Computed properties of K2In (P6/mmm)

K2In was modelled from K2Ag (P6/mmm) by replacing Ag by Cu, then replacing Cu by In.

Structure relaxed by r2SCAN in our DFT code. Relaxed separately: the hybrid HSE06 (our DFT code), PBEsol (our DFT code) and the machine-learned potential PET-OMAD-S.

Computing times, on virtual CPUs of a shared Intel Xeon server
Method | k-points | One run
r2SCAN (our DFT code) | 8×8×10 | 57 s on 1 CPU
r2SCAN (GPAW) | 8×8×10 | not given
PBEsol (our DFT code) | 8×8×10 | 31 s on 1 CPU
rMS-RPBEl (VASP) | 8×8×10 | not given
LAK (VASP) | 8×8×10 | not given
HSE06 (our DFT code) | 7×7×8 | 50 s on 4 CPUs
PET-OMAD-S | n/a | under 1 s on 1 CPU
One run is the wall time to compute the 3-atom cell from scratch, at fixed geometry with those k-points, plus any analysis of its bands, orbitals and charges, which differs between methods.

A machine-learned potential finds that this structure, once disturbed, distorts and gains at least 57 meV per atom. The Fermi velocity is from interpolated bands, which at times puts it 10 to 20% too low. HSE06 tends to make a metal's bands too wide and its moments too large, so a GGA is often nearer to measurement. The density of states is a broadened average over interpolated bands, and can be 20% or more from the value at the Fermi level itself.

Hexagonal, P6/mmm (No. 191), with a = 6.250 Å, c = 3.518 Å
K 2c (1/3, 2/3, 0)
In 1b (0, 0, 1/2)

At 0 K, PBEsol finds a vibration that is very soft or unstable.

Property | r2SCAN | HSE06 | PBEsol | PET-OMAD-S
Formation energy (eV/atom) | 0.003 | 0.097 | 0.074 | 0.065
Volume per atom (Å³) | 39.67 | 42.27 | 39.00 | 38.30
Bulk modulus (GPa) | 11 | 8 | 10 | 10
Density of states at E_F (states/eV per atom) | 0.63 | 0.74 | 0.68 | n/a
Shear modulus (GPa) | 5 | 4 | 4 | 6
Debye temperature from elasticity (K) | 134 | 116 | 123 | 142
Highest phonon at Γ (cm⁻¹) | n/a | n/a | 117 | 122
Mean Fermi velocity (10⁵ m/s) | 3.7 | 3.6 | 3.6 | n/a

It has no band gap in r2SCAN, and the states at the Fermi level are mainly In p. It has none in HSE06 either.